Relaxed structures: MnSi

A uniaxial stress strained MnSi along [111]. Positive strain is tensile. The atoms and the rest of the lattice relaxed, so that the only stress is the imposed one.

MnSi (P213), -0.8% uniaxial strain along [111], spin-polarized, relaxed in PBEsol (VASP):
{"group": "R3", "cell": {"a": 6.335, "c": 7.683}, "sites": [["Mn", "3a", 0, 0, 0.6376], ["Mn", "9b", 0.0164, 0.7578, 0.121], ["Si", "3a", 0, 0, 0.3452], ["Si", "9b", 0.1026, 0.3965, 0.5514]]}

MnSi (P213), +0.8% uniaxial strain along [111], spin-polarized, relaxed in PBEsol (VASP):
{"group": "R3", "cell": {"a": 6.313, "c": 7.807}, "sites": [["Mn", "3a", 0, 0, 0.3632], ["Mn", "9b", 0.0917, 0.6828, 0.5458], ["Si", "3a", 0, 0, 0.6544], ["Si", "9b", 0.0396, 0.2694, 0.115]]}

MnSi (P213), +1.6% uniaxial strain along [111], spin-polarized, relaxed in PBEsol (VASP):
{"group": "R3", "cell": {"a": 6.303, "c": 7.869}, "sites": [["Mn", "3a", 0, 0, 0.3636], ["Mn", "9b", 0.092, 0.6827, 0.5459], ["Si", "3a", 0, 0, 0.6543], ["Si", "9b", 0.0398, 0.2691, 0.1148]]}

MnSi (P213), +1.6% uniaxial strain along [111], other dimensions held, spin-polarized, relaxed in PBEsol (VASP):
{"group": "R3", "cell": {"a": 6.324, "c": 7.869}, "sites": [["Mn", "3a", 0, 0, 0.3637], ["Mn", "9b", 0.0917, 0.6824, 0.5458], ["Si", "3a", 0, 0, 0.6544], ["Si", "9b", 0.0399, 0.2693, 0.1148]]}
